Relaxed structures: GaAl4As5

In GaAl4As5, every As atom was replaced by N, P or Sb. Each began in the structure of GaAl4As5, and the atoms and the lattice relaxed within its symmetry.

GaAl4As5 (R3m), relaxed in r2SCAN (our DFT code):
{"group": "R3m", "cell": {"a": 4.014, "c": 49.148}, "sites": [["Al", "3a", 0, 0, 0], ["Al", "3a", 0, 0, 0.2], ["Al", "3a", 0, 0, 0.4001], ["Al", "3a", 0, 0, 0.6], ["As", "3a", 0, 0, 0.15], ["As", "3a", 0, 0, 0.35], ["As", "3a", 0, 0, 0.5499], ["As", "3a", 0, 0, 0.7499], ["As", "3a", 0, 0, 0.95], ["Ga", "3a", 0, 0, 0.7999]]}

GaAl4As5 (R3m), relaxed in GAM (VASP):
{"group": "R3m", "cell": {"a": 4.088, "c": 50.042}, "sites": [["Al", "3a", 0, 0, 0.2003], ["Al", "3a", 0, 0, 0.3998], ["Al", "3a", 0, 0, 0.6001], ["Al", "3a", 0, 0, 0.9999], ["As", "3a", 0, 0, 0.1505], ["As", "3a", 0, 0, 0.3498], ["As", "3a", 0, 0, 0.5502], ["As", "3a", 0, 0, 0.7495], ["As", "3a", 0, 0, 0.95], ["Ga", "3a", 0, 0, 0.7999]]}

GaAl4As5 (R3m), relaxed in r2SCAN+D3(BJ) (our DFT code):
{"group": "R3m", "cell": {"a": 3.996, "c": 48.923}, "sites": [["Al", "3a", 0, 0, 0.4], ["Al", "3a", 0, 0, 0.5999], ["Al", "3a", 0, 0, 0.8], ["Al", "3a", 0, 0, 0], ["As", "3a", 0, 0, 0.05], ["As", "3a", 0, 0, 0.25], ["As", "3a", 0, 0, 0.4501], ["As", "3a", 0, 0, 0.6499], ["As", "3a", 0, 0, 0.85], ["Ga", "3a", 0, 0, 0.2001]]}

GaAl4N5 (R3m), relaxed in r2SCAN (our DFT code):
{"group": "R3m", "cell": {"a": 3.108, "c": 38.075}, "sites": [["Al", "3a", 0, 0, 0.0003], ["Al", "3a", 0, 0, 0.3997], ["Al", "3a", 0, 0, 0.6008], ["Al", "3a", 0, 0, 0.7991], ["Ga", "3a", 0, 0, 0.2001], ["N", "3a", 0, 0, 0.05], ["N", "3a", 0, 0, 0.2515], ["N", "3a", 0, 0, 0.4495], ["N", "3a", 0, 0, 0.6505], ["N", "3a", 0, 0, 0.8485]]}

GaAl4N5 (R3m), relaxed in GAM (VASP):
{"group": "R3m", "cell": {"a": 3.133, "c": 38.406}, "sites": [["Al", "3a", 0, 0, 0.2012], ["Al", "3a", 0, 0, 0.3988], ["Al", "3a", 0, 0, 0.6003], ["Al", "3a", 0, 0, 0.9995], ["Ga", "3a", 0, 0, 0.8001], ["N", "3a", 0, 0, 0.152], ["N", "3a", 0, 0, 0.3492], ["N", "3a", 0, 0, 0.5508], ["N", "3a", 0, 0, 0.7481], ["N", "3a", 0, 0, 0.9499]]}

GaAl4N5 (R3m), relaxed in r2SCAN+D3(BJ) (our DFT code):
{"group": "R3m", "cell": {"a": 3.099, "c": 37.958}, "sites": [["Al", "3a", 0, 0, 0.2009], ["Al", "3a", 0, 0, 0.3992], ["Al", "3a", 0, 0, 0.6003], ["Al", "3a", 0, 0, 0.9997], ["Ga", "3a", 0, 0, 0.7999], ["N", "3a", 0, 0, 0.1515], ["N", "3a", 0, 0, 0.3495], ["N", "3a", 0, 0, 0.5505], ["N", "3a", 0, 0, 0.7485], ["N", "3a", 0, 0, 0.95]]}

GaAl4P5 (R3m), relaxed in r2SCAN (our DFT code):
{"group": "R3m", "cell": {"a": 3.871, "c": 47.4}, "sites": [["Al", "3a", 0, 0, 0.4001], ["Al", "3a", 0, 0, 0.5998], ["Al", "3a", 0, 0, 0.8001], ["Al", "3a", 0, 0, 0], ["Ga", "3a", 0, 0, 0.2], ["P", "3a", 0, 0, 0.05], ["P", "3a", 0, 0, 0.2499], ["P", "3a", 0, 0, 0.4501], ["P", "3a", 0, 0, 0.6499], ["P", "3a", 0, 0, 0.8501]]}

GaAl4P5 (R3m), relaxed in GAM (VASP):
{"group": "R3m", "cell": {"a": 3.872, "c": 47.415}, "sites": [["Al", "3a", 0, 0, 0.2003], ["Al", "3a", 0, 0, 0.3998], ["Al", "3a", 0, 0, 0.6001], ["Al", "3a", 0, 0, 0.9999], ["Ga", "3a", 0, 0, 0.8], ["P", "3a", 0, 0, 0.1504], ["P", "3a", 0, 0, 0.3498], ["P", "3a", 0, 0, 0.5501], ["P", "3a", 0, 0, 0.7496], ["P", "3a", 0, 0, 0.9499]]}

GaAl4P5 (R3m), relaxed in r2SCAN+D3(BJ) (our DFT code):
{"group": "R3m", "cell": {"a": 3.855, "c": 47.202}, "sites": [["Al", "3a", 0, 0, 0], ["Al", "3a", 0, 0, 0.1999], ["Al", "3a", 0, 0, 0.4002], ["Al", "3a", 0, 0, 0.5999], ["Ga", "3a", 0, 0, 0.8], ["P", "3a", 0, 0, 0.1499], ["P", "3a", 0, 0, 0.3501], ["P", "3a", 0, 0, 0.5499], ["P", "3a", 0, 0, 0.7501], ["P", "3a", 0, 0, 0.95]]}

GaAl4Sb5 (R3m), relaxed in r2SCAN (our DFT code):
{"group": "R3m", "cell": {"a": 4.363, "c": 53.407}, "sites": [["Al", "3a", 0, 0, 0.4001], ["Al", "3a", 0, 0, 0.5997], ["Al", "3a", 0, 0, 0.8002], ["Al", "3a", 0, 0, 0.9999], ["Ga", "3a", 0, 0, 0.2001], ["Sb", "3a", 0, 0, 0.05], ["Sb", "3a", 0, 0, 0.2498], ["Sb", "3a", 0, 0, 0.4502], ["Sb", "3a", 0, 0, 0.6499], ["Sb", "3a", 0, 0, 0.8502]]}

GaAl4Sb5 (R3m), relaxed in GAM (VASP):
{"group": "R3m", "cell": {"a": 4.443, "c": 54.372}, "sites": [["Al", "3a", 0, 0, 0], ["Al", "3a", 0, 0, 0.3999], ["Al", "3a", 0, 0, 0.6001], ["Al", "3a", 0, 0, 0.7998], ["Ga", "3a", 0, 0, 0.2001], ["Sb", "3a", 0, 0, 0.05], ["Sb", "3a", 0, 0, 0.2503], ["Sb", "3a", 0, 0, 0.4499], ["Sb", "3a", 0, 0, 0.6501], ["Sb", "3a", 0, 0, 0.8498]]}

GaAl4Sb5 (R3m), relaxed in r2SCAN+D3(BJ) (our DFT code):
{"group": "R3m", "cell": {"a": 4.341, "c": 53.143}, "sites": [["Al", "3a", 0, 0, 0.4001], ["Al", "3a", 0, 0, 0.5997], ["Al", "3a", 0, 0, 0.8002], ["Al", "3a", 0, 0, 0.9999], ["Ga", "3a", 0, 0, 0.2], ["Sb", "3a", 0, 0, 0.05], ["Sb", "3a", 0, 0, 0.2498], ["Sb", "3a", 0, 0, 0.4502], ["Sb", "3a", 0, 0, 0.6498], ["Sb", "3a", 0, 0, 0.8503]]}

GaAl4P5 (R3m), held on the lattice of GaAl4As5, relaxed in r2SCAN (our DFT code):
{"group": "R3m", "cell": {"a": 4.014, "c": 49.148}, "sites": [["Al", "3a", 0, 0, 0.4], ["Al", "3a", 0, 0, 0.5999], ["Al", "3a", 0, 0, 0.8], ["Al", "3a", 0, 0, 0], ["Ga", "3a", 0, 0, 0.2001], ["P", "3a", 0, 0, 0.05], ["P", "3a", 0, 0, 0.2501], ["P", "3a", 0, 0, 0.4501], ["P", "3a", 0, 0, 0.65], ["P", "3a", 0, 0, 0.85]]}

GaAl4P5 (R3m), held on the lattice of GaAl4As5, relaxed in PBEsol (our DFT code):
{"group": "R3m", "cell": {"a": 4.011, "c": 49.11}, "sites": [["Al", "3a", 0, 0, 0.4], ["Al", "3a", 0, 0, 0.5999], ["Al", "3a", 0, 0, 0.8001], ["Al", "3a", 0, 0, 0], ["Ga", "3a", 0, 0, 0.2001], ["P", "3a", 0, 0, 0.05], ["P", "3a", 0, 0, 0.25], ["P", "3a", 0, 0, 0.4501], ["P", "3a", 0, 0, 0.6499], ["P", "3a", 0, 0, 0.85]]}

GaAl4P5 (R3m), held on the lattice of GaAl4As5, relaxed in GAM (VASP):
{"group": "R3m", "cell": {"a": 4.087, "c": 50.04}, "sites": [["Al", "3a", 0, 0, 0.2004], ["Al", "3a", 0, 0, 0.3997], ["Al", "3a", 0, 0, 0.6001], ["Al", "3a", 0, 0, 0.9998], ["Ga", "3a", 0, 0, 0.8], ["P", "3a", 0, 0, 0.1506], ["P", "3a", 0, 0, 0.3497], ["P", "3a", 0, 0, 0.5503], ["P", "3a", 0, 0, 0.7494], ["P", "3a", 0, 0, 0.95]]}

GaAl4P5 (R3m), held on the lattice of GaAl4As5, relaxed in r2SCAN+D3(BJ) (our DFT code):
{"group": "R3m", "cell": {"a": 3.996, "c": 48.924}, "sites": [["Al", "3a", 0, 0, 0.4], ["Al", "3a", 0, 0, 0.5999], ["Al", "3a", 0, 0, 0.8], ["Al", "3a", 0, 0, 0], ["Ga", "3a", 0, 0, 0.2001], ["P", "3a", 0, 0, 0.05], ["P", "3a", 0, 0, 0.25], ["P", "3a", 0, 0, 0.4501], ["P", "3a", 0, 0, 0.65], ["P", "3a", 0, 0, 0.85]]}
